Relaxed structures: Mg5Zn2O7

Films of Mg5Zn2O7 were cut with (001) or (100) faces. Each has the bulk's composition, and bare surfaces. Indices refer to the conventional cell of the ordered crystal (C2/m). On the cubic axes of the simpler crystal in which Mg and Zn aren't told apart, (001) is of the type {210} and (100) is of the type {310}. The in-plane lattice was held at the bulk's, and all atoms relaxed.

The (001) surface of Mg5Zn2O7 (C2/m), 13.2 Å film, relaxed in PBEsol:
28
Lattice="5.181 -0.0001 0 -1.7236 3.8587 0 0 0 25.2838" pbc="T T F"
O 1.901 3.163 6.484
Mg 2.796 1.249 6.583
O -0.823 1.947 7.515
Zn 3.452 3.856 7.499
O 1.753 0.783 8.299
Mg 0.882 2.708 8.271
Mg 3.481 1.555 9.364
O 2.591 3.472 9.366
Mg 0.878 0.392 10.267
O 0.001 2.315 10.256
O 2.599 1.161 11.222
Zn 1.722 3.083 11.232
O 0.048 0.021 12.157
Mg -0.853 1.933 12.164
Mg 1.75 0.781 13.12
O 0.849 2.693 13.127
O 3.479 1.554 14.062
Zn 2.633 3.49 14.052
O 0.896 0.4 15.028
Mg 0.019 2.323 15.017
Mg 2.597 1.16 15.919
O 1.763 3.102 15.918
Mg 0.015 0.007 17.012
O -0.856 1.932 16.985
O 1.72 0.768 17.769
Zn 0.902 2.717 17.784
Mg 3.282 1.466 18.701
O 2.453 3.41 18.8

The (100) surface of Mg5Zn2O7 (C2/m), 9.4 Å film, relaxed in PBEsol:
28
Lattice="4.2261 0 0 0 6.6869 0 0 0 21.6957" pbc="T T F"
O 0 5.135 6.481
Mg 2.113 5.118 6.561
O 2.113 3.244 7.181
Mg 0 3.279 7.242
O 0 1.372 7.883
Zn 2.113 1.39 7.913
Mg 0 6.055 8.334
O 2.113 6.068 8.377
O 0 4.032 9.196
Zn 2.113 4 9.216
Mg 0 1.999 9.849
O 2.113 1.986 9.911
O 0 6.672 10.485
Mg 2.113 6.672 10.521
Mg 0 4.718 11.175
O 2.113 4.718 11.211
O 0 2.716 11.785
Mg 2.113 2.704 11.847
Zn 0 0.702 12.48
O 2.113 0.671 12.5
O 0 5.322 13.318
Mg 2.113 5.335 13.362
Zn 0 3.313 13.782
O 2.113 3.331 13.813
Mg 2.113 1.424 14.454
O 0 1.459 14.514
Mg 0 6.272 15.135
O 2.113 6.255 15.215
